Triclinic C16H4Cl4P4 from first principles

This crystal was built from C16H4Cl4N4 (P-1) by replacing N by P.

Structure relaxed by r2SCAN+D3(BJ) in our DFT code. Also run on that structure: the hybrid HSE06+D3(BJ) (our DFT code). Relaxed separately: rVV10 (our DFT code).

Computing times, on virtual CPUs of a shared Intel Xeon server
Method | k-points | One run
r2SCAN+D3(BJ) (our DFT code) | 6×6×3 | 4 min on 2 CPUs
r2SCAN+D3(BJ) (VASP) | 6×6×3 | not given
rVV10 (our DFT code) | 6×6×3 | 2.9 min on 2 CPUs
r2SCAN-L (VASP) | 6×6×3 | not given
r2SCAN (our DFT code) | 6×6×3 | 1.7 min on 2 CPUs
HSE06+D3(BJ) (our DFT code) | 6×6×3 | 3 min on 8 CPUs
One run is the wall time to compute the 28-atom cell from scratch, at fixed geometry with those k-points, plus any analysis of its bands, orbitals and charges, which differs between methods.

The formation energy's elemental references include diamond-cubic C and orthorhombic P.

The crystal is triclinic, P-1 (No. 2), with a = 6.314 Å, b = 6.612 Å, c = 10.380 Å, α = 80.1°, β = 76.5°, γ = 79.1°. Its sites are H 2i (0.891, 0.036, 0.1189), 2i (0.137, 0.938, 0.3563); C 2i (0.613, 0.433, 0.4232), 2i (0.617, 0.143, 0.2718), 2i (0.725, 0.018, 0.1715), 2i (0.375, 0.129, 0.8624), 2i (0.410, 0.845, 0.2048), 2i (0.698, 0.036, 0.6955), 2i (0.399, 0.114, 0.3406), 2i (0.390, 0.407, 0.4922); P 2i (0.786, 0.317, 0.2964), 2i (0.222, 0.248, 0.4724); Cl 2i (0.233, 0.275, 0.9866), 2i (0.278, 0.669, 0.1621).

Method | Band gap (eV) | Formation energy (eV/atom) | Volume per atom (Å³) | Harmonic-mean hole mass (m_e)
r2SCAN+D3(BJ) | 1.39 | 0.134 | 14.64 | 2.08
HSE06+D3(BJ) | 1.79 | n/a | n/a | 2.06
rVV10 | 1.17 | 0.081 | 14.48 | 1.91

In r2SCAN+D3(BJ) the gap is indirect; the valence edge is mainly P p and C p; the conduction edge is mainly P p and C p.

In r2SCAN+D3(BJ) it is unstable against its elements.